Relaxed structures: Sc4Ga3BN8

Hydrostatic pressure was applied to Sc4Ga3BN8. The atoms and the lattice relaxed at each pressure.

Sc4Ga3BN8 (Pm), at 1.5 GPa, relaxed in PBE (VASP):
{"group": "Pm", "cell": {"a": 5.891, "b": 3.36, "c": 9.92, "beta": 90.2}, "sites": [["B", "1a", 0.3745, 0, 0.4783], ["Ga", "1a", 0.6441, 0, 0.7537], ["Ga", "1a", 0.682, 0, 0.2522], ["Ga", "1b", 0.8472, 0.5, 0.0012], ["N", "1a", 0.3346, 0, 0.8117], ["N", "1a", 0.3722, 0, 0.3293], ["N", "1a", 0.5936, 0, 0.5532], ["N", "1a", 0.689, 0, 0.0541], ["N", "1b", 0.1551, 0.5, 0.0738], ["N", "1b", 0.1802, 0.5, 0.5236], ["N", "1b", 0.8161, 0.5, 0.3133], ["N", "1b", 0.8237, 0.5, 0.7878], ["Sc", "1a", 0.3331, 0, 0.0183], ["Sc", "1b", 0.1709, 0.5, 0.2966], ["Sc", "1b", 0.1808, 0.5, 0.735], ["Sc", "1b", 0.8028, 0.5, 0.5179]]}

Sc4Ga3BN8 (Pm), at 3 GPa, relaxed in PBE (VASP):
{"group": "Pm", "cell": {"a": 5.881, "b": 3.347, "c": 9.876, "beta": 90.16}, "sites": [["B", "1a", 0.3728, 0, 0.4784], ["Ga", "1a", 0.6442, 0, 0.7539], ["Ga", "1a", 0.682, 0, 0.2523], ["Ga", "1b", 0.8474, 0.5, 0.0008], ["N", "1a", 0.335, 0, 0.8121], ["N", "1a", 0.372, 0, 0.3285], ["N", "1a", 0.593, 0, 0.5531], ["N", "1a", 0.6895, 0, 0.0537], ["N", "1b", 0.1546, 0.5, 0.0736], ["N", "1b", 0.1813, 0.5, 0.5234], ["N", "1b", 0.816, 0.5, 0.3135], ["N", "1b", 0.8241, 0.5, 0.7873], ["Sc", "1a", 0.3337, 0, 0.0191], ["Sc", "1b", 0.1704, 0.5, 0.2962], ["Sc", "1b", 0.1812, 0.5, 0.7354], ["Sc", "1b", 0.8027, 0.5, 0.5187]]}

Sc4Ga3BN8 (Pm), at 6 GPa, relaxed in PBE (VASP):
{"group": "Pm", "cell": {"a": 5.864, "b": 3.322, "c": 9.788, "beta": 90.09}, "sites": [["B", "1a", 0.37, 0, 0.4784], ["Ga", "1a", 0.6441, 0, 0.7544], ["Ga", "1a", 0.6822, 0, 0.2525], ["Ga", "1b", 0.8479, 0.5, 0], ["N", "1a", 0.3357, 0, 0.813], ["N", "1a", 0.3717, 0, 0.3268], ["N", "1a", 0.5917, 0, 0.5529], ["N", "1a", 0.6905, 0, 0.0527], ["N", "1b", 0.1537, 0.5, 0.073], ["N", "1b", 0.1832, 0.5, 0.5232], ["N", "1b", 0.8158, 0.5, 0.3137], ["N", "1b", 0.8248, 0.5, 0.7863], ["Sc", "1a", 0.335, 0, 0.0209], ["Sc", "1b", 0.1692, 0.5, 0.2955], ["Sc", "1b", 0.1818, 0.5, 0.7363], ["Sc", "1b", 0.8027, 0.5, 0.5202]]}
